Relaxed structures: Pt2NiAg

Films of Pt2NiAg with (11-20) faces were cut to different thicknesses. Each has the bulk's composition, and bare surfaces. The in-plane lattice was held at the bulk's, and all atoms relaxed.

Pt2NiAg (R-3m), spin-polarized, relaxed in r2SCAN:
{"group": "R-3m", "cell": {"a": 2.766, "c": 26.779}, "sites": [["Ag", "3b", 0, 0, 0.5], ["Ni", "3a", 0, 0, 0], ["Pt", "6c", 0, 0, 0.2573]]}

The (11-20) surface of Pt2NiAg (R-3m), 4.1 Å film, spin-polarized, relaxed in r2SCAN:
12
Lattice="9.0693 -0.0079 0 -0.8395 4.7168 0 0 0 15.7336" pbc="T T F"
Ag 4.535 -0.004 6.39
Pt 1.862 1.232 6.589
Pt 6.368 3.477 6.589
Ni -0.42 2.358 6.716
Ni 0 0 7.867
Pt 6.727 1.101 7.867
Ag 4.115 2.354 7.867
Pt 1.503 3.608 7.867
Ni -0.42 2.358 9.018
Pt 1.862 1.232 9.145
Pt 6.368 3.477 9.145
Ag 4.535 -0.004 9.344

The (11-20) surface of Pt2NiAg (R-3m), 4.1 Å film, spin-polarized, relaxed in PBEsol:
12
Lattice="9.0065 0 0 -0.8297 4.6614 0 0 0 15.7336" pbc="T T F"
Ag 4.503 0 6.408
Pt 1.858 1.203 6.592
Pt 6.319 3.459 6.592
Ni -0.415 2.331 6.734
Ni 0 0 7.867
Pt 6.663 1.106 7.867
Ag 4.088 2.331 7.867
Pt 1.514 3.555 7.867
Ni -0.415 2.331 9
Pt 1.858 1.203 9.142
Pt 6.319 3.459 9.142
Ag 4.503 0 9.326

The (11-20) surface of Pt2NiAg (R-3m), 5.5 Å film, spin-polarized, relaxed in r2SCAN:
16
Lattice="9.0693 -0.0079 0 -0.8395 4.7168 0 0 0 17.1004" pbc="T T F"
Ag 4.535 -0.004 6.369
Pt 1.839 1.193 6.613
Ni -0.42 2.358 6.648
Pt 6.391 3.516 6.613
Pt 6.758 1.143 7.773
Ag 4.115 2.354 7.776
Pt 1.472 3.566 7.773
Ni 0 0 7.922
Ni -0.42 2.358 9.178
Ag 4.535 -0.004 9.325
Pt 1.891 1.207 9.327
Pt 6.338 3.502 9.327
Ni 0 0 10.453
Pt 6.811 1.157 10.487
Pt 1.419 3.552 10.487
Ag 4.115 2.354 10.731

The (11-20) surface of Pt2NiAg (R-3m), 5.5 Å film, spin-polarized, relaxed in PBEsol:
16
Lattice="9.0065 0 0 -0.8297 4.6614 0 0 0 17.1004" pbc="T T F"
Ag 4.503 0 6.382
Pt 1.846 1.21 6.611
Pt 6.331 3.451 6.611
Ni -0.415 2.331 6.8
Pt 6.68 1.099 7.795
Ag 4.088 2.331 7.777
Pt 1.497 3.562 7.795
Ni 0 0 7.87
Ni -0.415 2.331 9.23
Ag 4.503 0 9.323
Pt 1.912 1.231 9.305
Pt 6.265 3.43 9.305
Ni 0 0 10.3
Pt 6.745 1.121 10.489
Pt 1.431 3.541 10.489
Ag 4.088 2.331 10.718

The (11-20) surface of Pt2NiAg (R-3m), 6.8 Å film, spin-polarized, relaxed in r2SCAN:
20
Lattice="9.0693 -0.0079 0 -0.8395 4.7168 0 0 0 18.4671" pbc="T T F"
Ag 4.535 -0.004 6.329
Pt 1.832 1.197 6.622
Pt 6.398 3.512 6.622
Ni -0.42 2.358 6.745
Ag 4.115 2.354 7.726
Pt 6.735 1.139 7.798
Pt 1.495 3.57 7.798
Ni 0 0 7.902
Ag 4.535 -0.004 9.234
Pt 1.906 1.194 9.234
Ni -0.42 2.358 9.234
Pt 6.323 3.515 9.234
Ni 0 0 10.565
Pt 6.735 1.139 10.669
Ag 4.115 2.354 10.742
Pt 1.495 3.57 10.669
Ni -0.42 2.358 11.722
Pt 1.832 1.197 11.845
Pt 6.398 3.512 11.845
Ag 4.535 -0.004 12.139

The (11-20) surface of Pt2NiAg (R-3m), 6.8 Å film, spin-polarized, relaxed in PBEsol:
20
Lattice="9.0065 0 0 -0.8297 4.6614 0 0 0 18.4671" pbc="T T F"
Ag 4.503 0 6.364
Pt 1.837 1.194 6.653
Pt 6.34 3.467 6.653
Ni -0.415 2.331 6.835
Ag 4.088 2.331 7.74
Pt 6.672 1.114 7.816
Pt 1.505 3.548 7.816
Ni 0 0 7.912
Ag 4.503 0 9.234
Pt 1.908 1.198 9.234
Ni -0.415 2.331 9.234
Pt 6.269 3.463 9.234
Ni 0 0 10.555
Pt 6.672 1.114 10.651
Ag 4.088 2.331 10.728
Pt 1.505 3.548 10.651
Ni -0.415 2.331 11.632
Pt 1.837 1.194 11.815
Pt 6.34 3.467 11.815
Ag 4.503 0 12.103

The (11-20) surface of Pt2NiAg (R-3m), 8.2 Å film, spin-polarized, relaxed in r2SCAN:
24
Lattice="9.0693 -0.0079 0 -0.8395 4.7168 0 0 0 19.8339" pbc="T T F"
Ag 4.535 -0.004 6.304
Pt 1.833 1.187 6.61
Pt 6.397 3.522 6.61
Ni -0.42 2.358 6.678
Ag 4.115 2.354 7.697
Pt 6.753 1.153 7.821
Pt 1.477 3.556 7.821
Ni 0 0 7.898
Ag 4.535 -0.004 9.199
Ni -0.42 2.358 9.189
Pt 1.88 1.172 9.253
Pt 6.35 3.537 9.253
Ni 0 0 10.644
Pt 6.77 1.178 10.581
Ag 4.115 2.354 10.635
Pt 1.46 3.531 10.581
Ni -0.42 2.358 11.936
Pt 1.896 1.198 12.013
Pt 6.333 3.511 12.013
Ag 4.535 -0.004 12.137
Ni 0 0 13.156
Pt 6.816 1.164 13.224
Pt 1.413 3.545 13.224
Ag 4.115 2.354 13.53

The (11-20) surface of Pt2NiAg (R-3m), 8.2 Å film, spin-polarized, relaxed in PBEsol:
24
Lattice="9.0065 0 0 -0.8297 4.6614 0 0 0 19.8339" pbc="T T F"
Ag 4.503 0 6.335
Pt 1.822 1.183 6.63
Pt 6.355 3.478 6.63
Ni -0.415 2.331 6.831
Ag 4.088 2.331 7.704
Pt 6.678 1.123 7.843
Pt 1.499 3.539 7.843
Ni 0 0 7.954
Ag 4.503 0 9.208
Pt 1.9 1.186 9.252
Ni -0.415 2.331 9.258
Pt 6.277 3.476 9.252
Ni 0 0 10.576
Pt 6.691 1.145 10.582
Ag 4.088 2.331 10.626
Pt 1.485 3.516 10.582
Ni -0.415 2.331 11.88
Pt 1.914 1.208 11.991
Pt 6.263 3.453 11.991
Ag 4.503 0 12.13
Ni 0 0 13.003
Pt 6.77 1.148 13.204
Pt 1.407 3.514 13.204
Ag 4.088 2.331 13.499
